Relaxed structures: NbW3S3Se5

A uniaxial stress strained NbW3S3Se5 along [001]. Positive strain is tensile. Indices refer to the conventional cell of the ordered crystal (Cm). The atoms and the rest of the lattice relaxed, so that the only stress is the imposed one.

NbW3S3Se5 (Cm), -0.5% uniaxial strain along [001], relaxed in PBE+D3(BJ) (VASP):
{"group": "Cm", "cell": {"a": 25.585, "b": 3.271, "c": 5.628, "beta": 102.25}, "sites": [["Nb", "2a", 0.3731, 0.5, 0.547], ["S", "2a", 0.0635, 0, 0.729], ["S", "2a", 0.1873, 0, 0.8493], ["S", "2a", 0.3126, 0.5, 0.1472], ["Se", "2a", 0.0583, 0.5, 0.223], ["Se", "2a", 0.1926, 0.5, 0.3518], ["Se", "2a", 0.3039, 0, 0.6477], ["Se", "2a", 0.4417, 0.5, 0.274], ["Se", "2a", 0.4426, 0, 0.7799], ["W", "2a", 0.1254, 0.5, 0.948], ["W", "2a", 0.1255, 0, 0.4614], ["W", "2a", 0.3734, 0, 0.0418]]}

NbW3S3Se5 (Cm), -1% uniaxial strain along [001], relaxed in PBE+D3(BJ) (VASP):
{"group": "Cm", "cell": {"a": 25.596, "b": 3.275, "c": 5.599, "beta": 102.16}, "sites": [["Nb", "2a", 0.3731, 0.5, 0.5473], ["S", "2a", 0.0635, 0, 0.7296], ["S", "2a", 0.1873, 0, 0.8496], ["S", "2a", 0.3126, 0.5, 0.147], ["Se", "2a", 0.0582, 0.5, 0.2236], ["Se", "2a", 0.1927, 0.5, 0.3522], ["Se", "2a", 0.3038, 0, 0.6471], ["Se", "2a", 0.4417, 0.5, 0.2735], ["Se", "2a", 0.4427, 0, 0.7793], ["W", "2a", 0.1254, 0.5, 0.9482], ["W", "2a", 0.1255, 0, 0.4612], ["W", "2a", 0.3734, 0, 0.0414]]}

NbW3S3Se5 (Cm), -1.5% uniaxial strain along [001], relaxed in PBE+D3(BJ) (VASP):
{"group": "Cm", "cell": {"a": 25.608, "b": 3.278, "c": 5.571, "beta": 102.06}, "sites": [["Nb", "2a", 0.1268, 0, 0.4517], ["S", "2a", 0.1873, 0, 0.8531], ["S", "2a", 0.3127, 0.5, 0.1499], ["S", "2a", 0.4366, 0.5, 0.2696], ["Se", "2a", 0.0571, 0.5, 0.2215], ["Se", "2a", 0.0584, 0, 0.7273], ["Se", "2a", 0.1964, 0.5, 0.3538], ["Se", "2a", 0.3072, 0, 0.6473], ["Se", "2a", 0.4419, 0, 0.7756], ["W", "2a", 0.1266, 0.5, 0.9601], ["W", "2a", 0.3745, 0.5, 0.5388], ["W", "2a", 0.3746, 0, 0.0513]]}

NbW3S3Se5 (Cm), -1.5% uniaxial strain along [001], other dimensions held, relaxed in PBE+D3(BJ) (VASP):
{"group": "Cm", "cell": {"a": 25.557, "b": 3.267, "c": 5.571, "beta": 102.16}, "sites": [["Nb", "2a", 0.3731, 0.5, 0.5481], ["S", "2a", 0.0632, 0, 0.7295], ["S", "2a", 0.1876, 0, 0.8504], ["S", "2a", 0.3125, 0.5, 0.1465], ["Se", "2a", 0.0579, 0.5, 0.2235], ["Se", "2a", 0.193, 0.5, 0.353], ["Se", "2a", 0.3034, 0, 0.646], ["Se", "2a", 0.4418, 0.5, 0.2736], ["Se", "2a", 0.4431, 0, 0.7793], ["W", "2a", 0.1254, 0.5, 0.9486], ["W", "2a", 0.1255, 0, 0.4611], ["W", "2a", 0.3734, 0, 0.0402]]}
